Relaxed structures: Sb2Se2Te

Biaxial strain was applied to a sheet of Sb2Se2Te in its plane. Positive strain is tensile. Only the atoms relaxed in the strained cells.

A sheet of Sb2Se2Te, relaxed in PBEsol (Quantum ESPRESSO):
5
Lattice="4.0768 0 0 -2.0384 3.5306 0 0 0 19.9439" pbc="T T F"
Te 0 0 6.506
Sb 0 2.354 8.288
Se 2.038 1.177 10.103
Sb 0 0 11.933
Se 0 2.354 13.435

A sheet of Sb2Se2Te, +0.75% biaxial strain in its plane, relaxed in PBEsol (Quantum ESPRESSO):
5
Lattice="4.1068 0 0 -2.0534 3.5566 0 0 0 19.9439" pbc="T T F"
Te 0 0 6.532
Sb 0 2.371 8.303
Se 2.053 1.186 10.102
Sb 0 0 11.92
Se 0 2.371 13.408

A sheet of Sb2Se2Te, +1.5% biaxial strain in its plane, relaxed in PBEsol (Quantum ESPRESSO):
5
Lattice="4.1374 0 0 -2.0687 3.5831 0 0 0 19.9439" pbc="T T F"
Te 0 0 6.558
Sb 0 2.389 8.316
Se 2.069 1.194 10.101
Sb 0 0 11.908
Se 0 2.389 13.381

A sheet of Sb2Se2Te, +2.25% biaxial strain in its plane, relaxed in PBEsol (Quantum ESPRESSO):
5
Lattice="4.168 0 0 -2.084 3.6096 0 0 0 19.9439" pbc="T T F"
Te 0 0 6.586
Sb 0 2.406 8.332
Se 2.084 1.203 10.101
Sb 0 0 11.894
Se 0 2.406 13.352
